Computed properties of AgPdNi2Si4 (Pm)

AgPdNi2Si4 was built from PtPdNi2Si4 (Pm; itself made from PtSi by substitution) by replacing Pt by Ag.

Method
Structure relaxed by PBEsol in the program VASP. Relaxed separately: the machine-learned potential SevenNet-0.

Computing times, on virtual CPUs of a shared server
Method | k-points | One run
PBEsol (VASP) | 8×12×7 | 2.4 min on 4 CPUs
r2SCAN (VASP) | 8×12×7 | 6 min on 8 CPUs
SevenNet-0 | n/a | under 1 s on 1 CPU
One run is the wall time to compute the 8-atom cell from scratch, at fixed geometry with those k-points, plus any analysis of its bands, orbitals and charges, which differs between methods.

The density of states is a broadened average over interpolated bands, and can be 20% or more from the value at the Fermi level itself. The properties listed below are for a state with no moment on Ni.

Properties
Property | Method and value
Formation energy (eV/atom) | PBEsol gives −0.293, SevenNet-0 gives −0.251
Volume per atom (Å³) | PBEsol gives 13.69, SevenNet-0 gives 14.05
Bulk modulus (GPa) | SevenNet-0 gives 131
Density of states at E_F (states/eV per atom) | PBEsol gives 0.34

It has no band gap in PBEsol. Local-orbital BLYP in the program SIESTA disagrees on the formation energy, giving −0.012 eV/atom.

Stability
At 0 K, SevenNet-0 finds a vibration that is very soft or unstable.

Structure
{"space_group": "Pm (No. 6)", "abc_angstrom": [5.431, 3.426, 5.887], "angles": [90, 90.53, 90], "sites": [["Si", "1a", 0.6642, 0, 0.0895], ["Si", "1b", 0.3139, 0.5, 0.9357], ["Si", "1a", 0.1763, 0, 0.4171], ["Si", "1b", 0.8493, 0.5, 0.5797], ["Ni", "1b", 0.4938, 0.5, 0.3092], ["Ni", "1a", 0.0044, 0, 0.8067], ["Pd", "1b", 0.9819, 0.5, 0.1826], ["Ag", "1a", 0.5163, 0, 0.6795]]}